Crystal record: ZrV3 (P4/nmm)

ZrV3 was derived from TiV3 (P4/nmm) by replacing Ti by Hf, then replacing Hf by Zr.

Method
The geometry is from PBEsol (our DFT code, 420 eV cutoff) under symmetry constraints. Values from the hybrid HISS+SOC (our DFT code), the machine-learned potential SevenNet-l3i5 and r2SCAN (our DFT code) follow a separate relaxation.

Computing times, on virtual CPUs of a shared AMD EPYC server
Method | k-points | One run
PBEsol (our DFT code) | 11×11×3 | 25 s on 1 CPU
r2SCAN (our DFT code) | 11×11×3 | 34 s on 1 CPU
MS1 (VASP) | 11×11×3 | not given
HISS+SOC (our DFT code) | 9×9×3 | 2.3 min on 16 CPUs
RPA@r2SCAN (VASP) | n/a | not given
SevenNet-l3i5 | n/a | under 1 s on 1 CPU
One run is the wall time to compute the 8-atom cell from scratch, at fixed geometry with those k-points, plus any analysis of its bands, orbitals and charges, which differs between methods. The RPA's time for a cell covers about twenty starts of its program, on the primitive cell and several k-meshes, which count as one run.

HISS+SOC tends to make a metal's bands too wide and its moments too large, so a GGA is often nearer to measurement. HISS is a doubly range-separated hybrid on PBE, with exact exchange only at middle range. The density of states is a broadened average over interpolated bands, and can be 20% or more from the value at the Fermi level itself.

Structure
{"space_group": "P4/nmm (No. 129, origin choice 1)", "abc_angstrom": [2.983, 2.983, 13.817], "angles": [90, 90, 90], "sites": [["Zr", "2c", 0.5, 0, 0.1005], ["V", "2c", 0.5, 0, 0.3394], ["V", "2c", 0, 0.5, 0.4455], ["V", "2c", 0, 0.5, 0.2395]]}

Properties
Property | PBEsol | HISS+SOC | SevenNet-l3i5 | r2SCAN
Formation energy (eV/atom) | 0.061 | n/a | 0.061 | 0.068
Volume per atom (Å³) | 15.37 | 15.66 | 15.76 | 15.92
Bulk modulus (GPa) | 134 | n/a | 143 | 134
Density of states at E_F (states/eV per atom) | 1.45 | 0.95 | n/a | 1.39
Shear modulus (GPa) | 31 | n/a | 26 | 20
Debye temperature from elasticity (K) | 295 | n/a | 270 | 239
Highest phonon at Γ (cm⁻¹) | 279 | n/a | 243 | 273

It has no band gap in PBEsol, and the states at the Fermi level are mainly V d and Zr d. It has none in HISS+SOC either.

Stability
At 0 K, PBEsol finds no imaginary vibration at the zone centre. In PBEsol it is unstable against its elements. The RPA's numerical error is about 5 meV per atom in a crystal with a clear gap and 15 in one without, or at times three times that, so it doesn't resolve smaller differences. In RPA@r2SCAN (VASP), at the PBEsol geometry and so with some strain energy, this crystal's formation energy from the elements is 0.081 eV/atom.